Relaxed structures: Bi

Biaxial strain was applied to pure Bi in the (0001) plane. Positive strain is tensile. The atoms and the rest of the lattice relaxed, so that the only stress is the imposed one.

Bi (R-3m), -0.75% biaxial strain in the (0001) plane, relaxed in PBEsol (GPAW):
{"group": "R-3m", "cell": {"a": 4.49, "c": 11.728}, "sites": [["Bi", "6c", 0, 0, 0.2367]]}

Bi (R-3m), +0.75% biaxial strain in the (0001) plane, relaxed in PBEsol (GPAW):
{"group": "R-3m", "cell": {"a": 4.558, "c": 11.525}, "sites": [["Bi", "6c", 0, 0, 0.2366]]}

Bi (R-3m), +1.5% biaxial strain in the (0001) plane, relaxed in PBEsol (GPAW):
{"group": "R-3m", "cell": {"a": 4.592, "c": 11.425}, "sites": [["Bi", "6c", 0, 0, 0.2366]]}

Bi (R-3m), +1.5% biaxial strain in the (0001) plane, other dimensions held, relaxed in PBEsol (GPAW):
{"group": "R-3m", "cell": {"a": 4.592, "c": 11.626}, "sites": [["Bi", "6c", 0, 0, 0.2356]]}
